CuGaO2 (Pm)

This crystal was derived from CuGaO2 (I-42d) by rearranging the Cu and Ga atoms into a pattern of space group P1.

How was it computed?
We optimised the atoms and lattice with plane-wave PBEsol in VASP, keeping the symmetry. We then ran r2SCAN (VASP) on the result.

Computing times, on virtual CPUs of a shared AMD EPYC server
Method | k-points | One run
PBEsol (VASP) | 6×6×5 | 4.3 min on 16 CPUs
r2SCAN (VASP) | 6×6×5 | 11 min on 16 CPUs
r2SCAN-L (VASP) | 6×6×5 | 15 min on 16 CPUs
HSE06 (VASP) | 4×4×3 | 3 h on 16 CPUs
One run is the wall time to compute the 16-atom cell from scratch, at fixed geometry with those k-points, plus any analysis of its bands, orbitals and charges, which differs between methods.

The density of states is a broadened average over interpolated bands, and can be 20% or more from the value at the Fermi level itself. The spins were started parallel, and another order may lie lower. A review of the runs doubts the density of states, as the average over energy may be far from the value at the Fermi level itself, and can even change the other way.

Where are the atoms?
data_CuGaO2
_symmetry_space_group_name_H-M 'Pm'
_symmetry_Int_Tables_number 6
_cell_length_a 5.401
_cell_length_b 6.671
_cell_length_c 5.406
_cell_angle_alpha 90
_cell_angle_beta 108.67
_cell_angle_gamma 90
loop_
_atom_site_label
_atom_site_fract_x
_atom_site_fract_y
_atom_site_fract_z
O1 0.4133 0.5 0.5871
O2 0.8762 0 0.1233
O3 0.3779 0.2195 0.1223
O4 0.8787 0.2182 0.6224
O5 0.829 0.5 0.1799
O6 0.3834 0 0.6173
Cu1 0.0169 0.5 0.5662
Ga1 0.5164 0 0.9982
Cu2 0.9825 0.3141 0.0061
Ga2 0.5217 0.2604 0.4787
Cu3 0.4399 0.5 0.9869
Ga3 0.0031 0 0.4822

What does the calculation predict?
Property | Method and value
Formation energy (eV/atom) | PBEsol gives −1.163
Spin moment per atom (μB) | PBEsol gives 0.02, r2SCAN gives 0.03
Volume per atom (Å³) | PBEsol gives 11.53
Density of states within 0.4 eV of E_F (states/eV per atom) | PBEsol gives 0.31, r2SCAN gives 0.24

It has no band gap in PBEsol, and the states at the Fermi level are mainly Cu d and O p. The machine-learned potential SevenNet-0 has no result, as it relaxes the crystal to another structure.

What has been measured?
A sample of this composition has been made, with a cell that fits Pna21 (Nagatani et al., 2015).

What is known of its stability?
In PBEsol another ordering, of space group C2, lies 84 meV/atom lower.